Relaxed structures: Ca3Cu2O4Br2

One point defect at a time was put into Ca3Cu2O4Br2: Ca vacancy (8-fold site); Ca interstitial. The perfect cell has 33 atoms. Its lattice was held, and the atoms relaxed.

A neutral Ca vacancy (8-fold site) in Ca3Cu2O4Br2 (I4/mmm), 33-atom cell, relaxed in r2SCAN+D3(BJ):
{"group": "Fmmm", "cell": {"a": 5.419, "b": 16.256, "c": 23.394}, "sites": [["Br", "8i", 0, 0, 0.3095], ["Br", "16m", 0, 0.1664, 0.1915], ["Ca", "8h", 0, 0.1648, 0.5], ["Ca", "8i", 0, 0, 0.1227], ["Ca", "16m", 0, 0.1671, 0.3647], ["Cu", "8i", 0, 0, 0.4365], ["Cu", "16m", 0, 0.1647, 0.0635], ["O", "16j", 0.25, 0.25, 0.0664], ["O", "32p", 0.2386, 0.0872, 0.4296]]}

A neutral Ca vacancy (8-fold site) in Ca3Cu2O4Br2 (I4/mmm), 33-atom cell, relaxed in rVV10:
{"group": "Fmmm", "cell": {"a": 5.505, "b": 16.515, "c": 23.549}, "sites": [["Br", "8i", 0, 0, 0.3077], ["Br", "16m", 0, 0.1665, 0.1932], ["Ca", "8h", 0, 0.1654, 0.5], ["Ca", "8i", 0, 0, 0.1232], ["Ca", "16m", 0, 0.1673, 0.3634], ["Cu", "8i", 0, 0, 0.4377], ["Cu", "16m", 0, 0.1643, 0.0624], ["O", "16j", 0.25, 0.25, 0.0671], ["O", "32p", 0.2374, 0.0875, 0.4285]]}

A neutral Ca interstitial in Ca3Cu2O4Br2 (I4/mmm), 33-atom cell, relaxed in r2SCAN+D3(BJ):
34
Lattice="3.8316 3.8316 0 7.6632 -3.8316 0 1.9158 1.9158 -11.6971" pbc="T T T"
Ca 9.638 -1.848 -11.568
Ca 5.722 1.688 -11.468
Ca 9.576 1.828 -11.513
Cu 7.638 3.749 -10.205
Cu 7.653 -0.078 -10.068
Cu 3.835 3.767 -10.131
O 5.73 3.764 -10.135
O 5.726 -0.088 -9.979
O 9.584 -0.073 -9.967
O 7.644 1.836 -9.995
O 11.493 1.837 -9.973
O 3.821 1.852 -10.01
Ca 1.87 1.863 -8.596
Ca 5.743 1.859 -8.594
Ca 9.576 1.831 -8.536
Br 3.849 -0.049 -7.345
Br 7.556 0.041 -7.179
Br 3.783 3.656 -7.021
Ca 3.774 1.385 -5.031
Br 8.946 -1.615 -4.768
Br 6.233 2.413 -4.719
Br 5.686 -1.712 -4.394
Ca 11.573 0.181 -2.971
O 3.777 1.765 -2.862
Ca 7.668 -0.009 -2.801
Ca 3.871 -0.406 -2.618
Cu 2.121 1.839 -1.634
O 9.815 -0.089 -1.52
O 7.751 -1.863 -1.41
O 1.895 -0.114 -1.419
Cu 5.568 1.822 -1.371
Cu 5.841 -2.01 -1.281
O 5.683 -0.051 -1.33
O 7.763 1.684 -1.273

A neutral Ca interstitial in Ca3Cu2O4Br2 (I4/mmm), 33-atom cell, relaxed in rVV10:
34
Lattice="3.8927 3.8927 0 7.7854 -3.8927 0 1.9464 1.9464 -11.7745" pbc="T T T"
Ca 9.804 -1.866 -11.636
Ca 9.726 1.865 -11.588
Ca 5.815 1.712 -11.544
Cu 7.758 3.814 -10.281
Cu 3.9 3.835 -10.2
O 5.823 3.832 -10.187
Cu 7.776 -0.076 -10.139
O 3.886 1.889 -10.058
O 5.815 -0.085 -10.034
O 9.738 -0.069 -10.013
O 7.764 1.869 -10.046
O 11.673 1.872 -10.009
Ca 9.683 -1.99 -8.629
Ca 5.836 1.892 -8.625
Ca 9.725 1.867 -8.564
Br 3.916 -0.05 -7.364
Br 7.666 0.058 -7.193
Br 3.826 3.717 -7.045
Ca 3.809 1.468 -5.091
Br 9.048 -1.692 -4.838
Br 6.339 2.393 -4.768
Br 9.664 2.098 -4.448
Ca 11.777 0.183 -2.987
Ca 7.791 -0.014 -2.853
O 3.82 1.791 -2.912
Ca 3.937 -0.421 -2.671
Cu 2.172 1.871 -1.647
O 10.011 -0.092 -1.53
O 7.886 -1.868 -1.423
O 1.932 -0.121 -1.435
O 5.758 -0.045 -1.358
Cu 5.649 1.851 -1.387
Cu 5.942 -2.043 -1.292
O 7.897 1.696 -1.306
